Relaxed structures: Ge5Si

Biaxial strain was applied to Ge5Si in the (11-20) plane. Positive strain is tensile. Indices refer to the conventional cell of the ordered crystal (P3m1). On the cubic axes of the simpler crystal in which Si and Ge aren't told apart, (11-20) is of the type {110}. The atoms and the rest of the lattice relaxed, so that the only stress is the imposed one.

Ge5Si (P3m1), +0.75% biaxial strain in the (11-20) plane, relaxed in PBE (GPAW):
{"group": "Cm", "cell": {"a": 7.051, "b": 4.029, "c": 9.96, "beta": 90.0}, "sites": [["Ge", "2a", 0.0005, 0, 0.0044], ["Ge", "2a", 0.1661, 0.5, 0.5814], ["Ge", "2a", 0.1672, 0.5, 0.3291], ["Ge", "2a", 0.3327, 0, 0.9184], ["Ge", "2a", 0.3339, 0, 0.667], ["Si", "2a", 0.4996, 0.5, 0.2497]]}

Ge5Si (P3m1), +1.5% biaxial strain in the (11-20) plane, relaxed in PBE (GPAW):
{"group": "Cm", "cell": {"a": 7.104, "b": 4.017, "c": 10.034, "beta": 90.0}, "sites": [["Ge", "2a", 0.0008, 0, 0.0046], ["Ge", "2a", 0.1657, 0.5, 0.5812], ["Ge", "2a", 0.1676, 0.5, 0.3293], ["Ge", "2a", 0.3323, 0, 0.9183], ["Ge", "2a", 0.3343, 0, 0.6672], ["Si", "2a", 0.4994, 0.5, 0.2494]]}

Ge5Si (P3m1), +2.25% biaxial strain in the (11-20) plane, relaxed in PBE (GPAW):
{"group": "Cm", "cell": {"a": 7.156, "b": 4.007, "c": 10.108, "beta": 90.0}, "sites": [["Ge", "2a", 0.0011, 0, 0.0048], ["Ge", "2a", 0.1654, 0.5, 0.5811], ["Ge", "2a", 0.1679, 0.5, 0.3294], ["Ge", "2a", 0.3319, 0, 0.9182], ["Ge", "2a", 0.3346, 0, 0.6673], ["Si", "2a", 0.4992, 0.5, 0.2492]]}

Ge5Si (P3m1), +2.25% biaxial strain in the (11-20) plane, other dimensions held, relaxed in PBE (GPAW):
{"group": "Cm", "cell": {"a": 7.156, "b": 4.041, "c": 10.108, "beta": 90.0}, "sites": [["Ge", "2a", 0.0008, 0, 0.0046], ["Ge", "2a", 0.1657, 0.5, 0.5813], ["Ge", "2a", 0.1675, 0.5, 0.3293], ["Ge", "2a", 0.3323, 0, 0.9184], ["Ge", "2a", 0.3342, 0, 0.6672], ["Si", "2a", 0.4994, 0.5, 0.2493]]}
